Relaxed structures: LaCoO3

Hydrostatic pressure was applied to LaCoO3. The atoms and the lattice relaxed at each pressure.

LaCoO3 (Pm-3m), spin-polarized, unstable to distortion according to a learned potential, relaxed in PBEsol (GPAW):
{"group": "Pm-3m", "cell": {"a": 3.791}, "sites": [["Co", "1a", 0, 0, 0], ["La", "1b", 0.5, 0.5, 0.5], ["O", "3d", 0, 0, 0.5]]}

LaCoO3 (Pm-3m), spin-polarized, unstable to distortion according to a learned potential, relaxed in WC (SIESTA):
{"group": "Pm-3m", "cell": {"a": 3.791}, "sites": [["Co", "1a", 0, 0, 0], ["La", "1b", 0.5, 0.5, 0.5], ["O", "3d", 0, 0, 0.5]]}

LaCoO3 (Pm-3m), at 2.5 GPa, spin-polarized, relaxed in r2SCAN (VASP):
{"group": "Pm-3m", "cell": {"a": 3.798}, "sites": [["Co", "1a", 0, 0, 0], ["La", "1b", 0.5, 0.5, 0.5], ["O", "3d", 0, 0, 0.5]]}

LaCoO3 (Pm-3m), at 2.5 GPa, spin-polarized, relaxed in PBEsol (GPAW):
{"group": "Pm-3m", "cell": {"a": 3.776}, "sites": [["Co", "1a", 0, 0, 0], ["La", "1b", 0.5, 0.5, 0.5], ["O", "3d", 0, 0, 0.5]]}

LaCoO3 (Pm-3m), at 5 GPa, spin-polarized, relaxed in r2SCAN (VASP):
{"group": "Pm-3m", "cell": {"a": 3.783}, "sites": [["Co", "1a", 0, 0, 0], ["La", "1b", 0.5, 0.5, 0.5], ["O", "3d", 0, 0, 0.5]]}

LaCoO3 (Pm-3m), at 5 GPa, spin-polarized, relaxed in PBEsol (GPAW):
{"group": "Pm-3m", "cell": {"a": 3.762}, "sites": [["Co", "1a", 0, 0, 0], ["La", "1b", 0.5, 0.5, 0.5], ["O", "3d", 0, 0, 0.5]]}

LaCoO3 (Pm-3m), at 7.5 GPa, spin-polarized, relaxed in r2SCAN (VASP):
{"group": "Pm-3m", "cell": {"a": 3.769}, "sites": [["Co", "1a", 0, 0, 0], ["La", "1b", 0.5, 0.5, 0.5], ["O", "3d", 0, 0, 0.5]]}

LaCoO3 (Pm-3m), at 7.5 GPa, spin-polarized, relaxed in PBEsol (GPAW):
{"group": "Pm-3m", "cell": {"a": 3.749}, "sites": [["Co", "1a", 0, 0, 0], ["La", "1b", 0.5, 0.5, 0.5], ["O", "3d", 0, 0, 0.5]]}

LaCoO3 (Pm-3m), at 10 GPa, spin-polarized, relaxed in r2SCAN (VASP):
{"group": "Pm-3m", "cell": {"a": 3.739}, "sites": [["Co", "1a", 0, 0, 0], ["La", "1b", 0.5, 0.5, 0.5], ["O", "3d", 0, 0, 0.5]]}

LaCoO3 (Pm-3m), at 10 GPa, spin-polarized, relaxed in PBEsol (GPAW) (doubtful):
{"group": "Pm-3m", "cell": {"a": 3.736}, "sites": [["Co", "1a", 0, 0, 0], ["La", "1b", 0.5, 0.5, 0.5], ["O", "3d", 0, 0, 0.5]]}

LaCoO3 (Pm-3m), at 10 GPa, spin-polarized, relaxed in WC (SIESTA) (doubtful):
{"group": "Pm-3m", "cell": {"a": 3.736}, "sites": [["Co", "1a", 0, 0, 0], ["La", "1b", 0.5, 0.5, 0.5], ["O", "3d", 0, 0, 0.5]]}
